Relaxed structures: K2Ti2O5

In K2Ti2O5, one O atom in 20 (next to 1 Ti) was replaced by N, P or S. All runs used one cell of 36 atoms, in which the atoms and the lattice relaxed.

N substituting for O (next to 1 Ti) in K2Ti2O5 (C2/m), 1 in 20, spin-polarized, relaxed in r2SCAN:
36
Lattice="0 7.5572 0 1.1376 3.7786 -6.5589 -11.3856 0 0.0174" pbc="T T T"
O -8.24 5.655 -6.496
O -6.611 7.557 -6.475
O -8.24 9.46 -6.496
O -6.593 3.779 -6.43
O -0.936 5.667 -6.392
O -0.936 9.448 -6.392
Ti -6.311 5.665 -5.972
Ti -6.311 9.45 -5.972
Ti -0.666 3.779 -5.908
Ti -0.685 7.557 -5.938
K -9.695 5.717 -4.258
O -6.131 5.69 -4.268
K -9.695 9.397 -4.258
O -6.131 9.425 -4.268
K -3.867 3.779 -4.21
O -0.608 3.779 -4.191
K -3.899 7.557 -4.218
O -0.607 7.557 -4.228
O -3.67 1.883 -2.315
K -0.776 1.859 -2.252
N -9.452 3.779 -2.326
K -6.46 3.779 -2.341
O -3.67 5.674 -2.315
K -0.776 5.698 -2.252
K -6.511 7.557 -2.316
O -9.506 7.557 -2.238
Ti -3.912 1.884 -0.624
Ti -3.912 5.674 -0.624
Ti -9.627 3.779 -0.515
Ti -9.62 7.557 -0.53
O -5.755 1.893 -0.248
O -5.755 5.664 -0.248
O -0.063 3.779 -0.115
O -0.063 7.557 -0.052
O -3.695 3.779 -0.048
O -3.692 7.557 -0.035

N substituting for O (next to 1 Ti) in K2Ti2O5 (C2/m), 1 in 20, spin-polarized, relaxed in PBEsol:
36
Lattice="0 7.5274 0 1.1386 3.7637 -6.5162 -11.3626 0 0.0229" pbc="T T T"
O -6.573 3.764 -6.383
O -8.224 5.629 -6.438
O -6.595 7.527 -6.437
O -8.224 9.425 -6.438
O -0.932 5.646 -6.342
O -0.932 9.409 -6.342
Ti -0.656 3.764 -5.872
Ti -6.294 5.643 -5.935
Ti -0.684 7.527 -5.888
Ti -6.294 9.412 -5.935
K -3.865 3.764 -4.174
O -0.56 3.764 -4.154
K -9.673 5.688 -4.215
O -6.094 5.67 -4.232
K -3.892 7.527 -4.173
O -0.588 7.527 -4.178
K -9.673 9.367 -4.215
O -6.094 9.385 -4.232
O -3.637 1.882 -2.305
N -9.446 3.764 -2.307
K -6.483 3.764 -2.335
O -3.637 5.645 -2.305
K -6.528 7.527 -2.304
K -0.792 1.86 -2.233
K -0.792 5.667 -2.233
O -9.45 7.527 -2.234
Ti -3.905 1.878 -0.617
Ti -3.905 5.65 -0.617
Ti -9.614 3.764 -0.505
Ti -9.597 7.527 -0.528
O -5.752 1.885 -0.272
O -5.752 5.642 -0.272
O -0.071 3.764 -0.114
O -0.072 7.527 -0.09
O -3.698 3.764 -0.025
O -3.69 7.527 -0.02

N substituting for O (next to 1 Ti) in K2Ti2O5 (C2/m), 1 in 20, spin-polarized, relaxed in HSE06:
36
Lattice="0 7.5409 0 1.1253 3.7705 -6.6105 -11.3796 0 -0.0029" pbc="T T T"
O -8.238 5.645 -6.567
O -8.238 9.437 -6.567
O -6.611 3.77 -6.5
O -0.953 5.655 -6.459
O -6.626 7.541 -6.546
O -0.953 9.427 -6.459
Ti -0.677 3.77 -5.967
Ti -6.316 5.653 -6.038
Ti -0.688 7.541 -5.999
Ti -6.316 9.429 -6.038
O -0.651 3.77 -4.262
K -9.666 5.7 -4.294
O -6.153 5.677 -4.344
O -0.614 7.541 -4.301
K -9.666 9.382 -4.294
O -6.153 9.405 -4.344
K -3.835 3.77 -4.232
K -3.886 7.541 -4.242
K -6.46 3.77 -2.378
O -3.686 1.883 -2.312
K -0.791 1.855 -2.289
N -9.467 3.77 -2.338
O -3.686 5.658 -2.312
K -0.791 5.685 -2.289
K -6.518 7.541 -2.35
O -9.518 7.541 -2.242
Ti -3.913 1.881 -0.629
Ti -3.913 5.66 -0.629
Ti -9.623 3.77 -0.531
Ti -9.619 7.541 -0.545
O -5.748 1.888 -0.247
O -5.748 5.653 -0.247
O -3.683 3.77 -0.051
O -0.058 3.77 -0.117
O -3.681 7.541 -0.048
O -0.056 7.541 -0.031

P substituting for O (next to 1 Ti) in K2Ti2O5 (C2/m), 1 in 20, spin-polarized, relaxed in r2SCAN:
36
Lattice="0 7.5158 0 1.0839 3.7579 -6.8545 -11.3788 0 -0.0743" pbc="T T T"
O -6.657 3.758 -6.869
O 1.014 3.758 -6.752
O -8.28 5.633 -6.795
O -8.28 9.398 -6.795
O -1.021 5.642 -6.728
O 1.028 7.516 -6.669
O -1.021 9.39 -6.728
O -6.695 7.516 -6.436
Ti -6.261 5.606 -6.316
Ti -6.261 9.426 -6.316
Ti -0.797 3.758 -6.219
Ti -0.821 7.516 -6.201
O -5.826 5.521 -4.662
K -9.995 5.733 -4.743
K -9.995 9.299 -4.743
O -5.826 9.51 -4.662
O -0.861 3.758 -4.504
O -0.865 7.516 -4.48
K -3.674 3.758 -4.365
K -3.832 7.516 -4.325
P -9.262 3.758 -2.605
K -6.137 3.758 -2.574
K -6.662 7.516 -2.58
O -3.604 1.903 -2.386
O -3.604 5.613 -2.386
K -0.797 1.855 -2.324
K -0.797 5.661 -2.324
O -9.693 7.516 -2.288
Ti -3.947 1.878 -0.715
Ti -3.947 5.638 -0.715
Ti -9.65 7.516 -0.568
O -5.817 1.907 -0.539
O -5.817 5.609 -0.539
Ti -9.591 3.758 -0.324
O -3.762 3.758 -0.075
O -3.751 7.516 -0.102

P substituting for O (next to 1 Ti) in K2Ti2O5 (C2/m), 1 in 20, spin-polarized, relaxed in PBEsol:
36
Lattice="0 7.4927 0 1.0848 3.7464 -6.8234 -11.3362 0 -0.0657" pbc="T T T"
O -6.623 3.746 -6.833
O -8.243 5.614 -6.757
O -8.243 9.371 -6.757
O 1.015 3.746 -6.733
O -1.009 5.626 -6.693
O -1.009 9.359 -6.693
O 1.03 7.493 -6.619
O -6.658 7.493 -6.405
Ti -6.23 5.59 -6.287
Ti -6.23 9.395 -6.287
Ti -0.792 3.746 -6.191
Ti -0.818 7.493 -6.159
K -9.951 5.702 -4.723
K -9.951 9.283 -4.723
O -5.789 5.505 -4.633
O -5.789 9.48 -4.633
O -0.846 3.746 -4.476
O -0.859 7.493 -4.438
K -3.654 3.746 -4.337
K -3.812 7.493 -4.29
P -9.257 3.746 -2.584
K -6.155 3.746 -2.564
K -6.655 7.493 -2.549
O -3.573 1.903 -2.381
O -3.573 5.59 -2.381
K -0.797 1.855 -2.307
K -0.797 5.638 -2.307
O -9.637 7.493 -2.284
Ti -3.929 1.875 -0.711
Ti -3.929 5.617 -0.711
O -5.797 1.901 -0.551
O -5.797 5.592 -0.551
Ti -9.609 7.493 -0.563
Ti -9.557 3.746 -0.309
O -3.755 3.746 -0.062
O -3.74 7.493 -0.101

P substituting for O (next to 1 Ti) in K2Ti2O5 (C2/m), 1 in 20, spin-polarized, relaxed in HSE06:
36
Lattice="0 7.5135 0 1.0894 3.7568 -6.9613 -11.3324 0 -0.059" pbc="T T T"
O -6.619 3.757 -6.956
O -8.222 5.633 -6.895
O -8.222 9.394 -6.895
O 1.032 3.757 -6.833
O -1.002 5.645 -6.84
O -10.273 7.514 -6.752
O -1.002 9.382 -6.84
O -6.658 7.514 -6.542
Ti -6.218 5.605 -6.417
Ti -6.218 9.422 -6.417
Ti -0.781 3.757 -6.331
Ti -0.803 7.514 -6.29
O -5.795 5.519 -4.771
K -9.913 5.698 -4.805
K -9.913 9.329 -4.805
O -5.795 9.508 -4.771
O -0.866 3.757 -4.631
O -0.879 7.514 -4.583
K -3.649 3.757 -4.423
K -3.808 7.514 -4.369
P -9.296 3.757 -2.584
K -6.154 3.757 -2.62
K -6.631 7.514 -2.553
K -0.808 1.847 -2.39
O -3.597 1.908 -2.386
O -3.597 5.605 -2.386
K -0.808 5.666 -2.39
O -9.661 7.514 -2.255
Ti -3.925 1.883 -0.721
Ti -3.925 5.63 -0.721
Ti -9.609 7.514 -0.55
O -5.787 1.908 -0.534
O -5.787 5.605 -0.534
Ti -9.555 3.757 -0.29
O -3.731 3.757 -0.079
O -3.72 7.514 -0.124

S substituting for O (next to 1 Ti) in K2Ti2O5 (C2/m), 1 in 20, relaxed in r2SCAN:
36
Lattice="0 7.5291 0 1.0888 3.7646 -6.7824 -11.3576 0 -0.0621" pbc="T T T"
O -6.634 3.765 -6.757
O -0.989 5.647 -6.652
O -8.25 5.656 -6.704
O 1.063 7.529 -6.688
O -8.25 9.402 -6.704
O -0.989 9.411 -6.652
O 1.041 3.765 -6.596
O -6.639 7.529 -6.554
Ti -6.264 5.623 -6.243
Ti -0.785 7.529 -6.156
Ti -6.264 9.435 -6.243
Ti -0.781 3.765 -6.111
O -5.904 5.598 -4.567
K -9.899 5.792 -4.643
K -9.899 9.267 -4.643
O -5.904 9.46 -4.567
O -0.891 3.765 -4.402
O -0.8 7.529 -4.439
K -3.73 3.765 -4.31
K -3.817 7.529 -4.303
S -9.351 3.765 -2.617
K -6.275 3.765 -2.493
K -6.6 7.529 -2.52
O -3.597 1.887 -2.38
O -3.597 5.642 -2.38
K -0.767 1.858 -2.314
K -0.767 5.671 -2.314
O -9.708 7.529 -2.236
Ti -3.919 1.875 -0.705
Ti -3.919 5.654 -0.705
O -5.783 1.889 -0.488
O -5.783 5.64 -0.488
Ti -9.636 7.529 -0.523
Ti -9.566 3.765 -0.433
O -3.728 3.765 -0.085
O -3.724 7.529 -0.089

S substituting for O (next to 1 Ti) in K2Ti2O5 (C2/m), 1 in 20, relaxed in PBEsol:
36
Lattice="0 7.5049 0 1.0887 3.7525 -6.7509 -11.3202 0 -0.056" pbc="T T T"
O -6.603 3.752 -6.724
O -8.219 5.637 -6.663
O -8.219 9.373 -6.663
O 1.04 3.752 -6.569
O -0.98 5.63 -6.617
O 1.063 7.505 -6.639
O -0.98 9.38 -6.617
O -6.607 7.505 -6.53
Ti -6.236 5.607 -6.215
Ti -6.236 9.403 -6.215
Ti -0.779 3.752 -6.081
Ti -0.783 7.505 -6.117
K -9.863 5.763 -4.624
K -9.863 9.247 -4.624
O -5.868 5.583 -4.54
O -5.868 9.427 -4.54
O -0.883 3.752 -4.371
O -0.795 7.505 -4.4
K -3.708 3.752 -4.276
K -3.795 7.505 -4.271
S -9.353 3.752 -2.602
K -6.296 3.752 -2.486
K -6.588 7.505 -2.497
O -3.566 1.881 -2.375
O -3.566 5.624 -2.375
K -0.768 1.855 -2.298
K -0.768 5.649 -2.298
O -9.663 7.505 -2.23
Ti -3.904 1.87 -0.702
Ti -3.904 5.635 -0.702
O -5.767 1.884 -0.505
O -5.767 5.621 -0.505
Ti -9.6 7.505 -0.517
Ti -9.537 3.752 -0.422
O -3.722 3.752 -0.075
O -3.718 7.505 -0.084

S substituting for O (next to 1 Ti) in K2Ti2O5 (C2/m), 1 in 20, relaxed in HSE06:
36
Lattice="0 7.5231 0 1.0901 3.7615 -6.866 -11.3259 0 -0.0556" pbc="T T T"
O -6.614 3.762 -6.832
O -8.212 5.653 -6.788
O -10.243 7.523 -6.77
O -8.212 9.393 -6.788
O 1.052 3.762 -6.655
O -0.982 5.646 -6.74
O -0.982 9.4 -6.74
O -6.623 7.523 -6.64
Ti -6.236 5.62 -6.327
Ti -6.236 9.426 -6.327
Ti -0.771 3.762 -6.2
Ti -0.773 7.523 -6.228
O -5.886 5.595 -4.66
K -9.834 5.764 -4.691
K -9.834 9.282 -4.691
O -5.886 9.451 -4.66
O -0.9 3.762 -4.504
O -0.807 7.523 -4.524
K -3.711 3.762 -4.35
K -3.788 7.523 -4.331
S -9.384 3.762 -2.604
K -6.293 3.762 -2.532
K -6.576 7.523 -2.522
O -3.595 1.891 -2.375
K -0.779 1.855 -2.37
O -3.595 5.632 -2.375
K -0.779 5.668 -2.37
O -9.688 7.523 -2.213
Ti -3.906 1.877 -0.709
Ti -3.906 5.646 -0.709
O -5.763 1.891 -0.488
O -5.763 5.633 -0.488
Ti -9.61 7.523 -0.515
Ti -9.544 3.762 -0.414
O -3.705 3.762 -0.085
O -3.701 7.523 -0.106
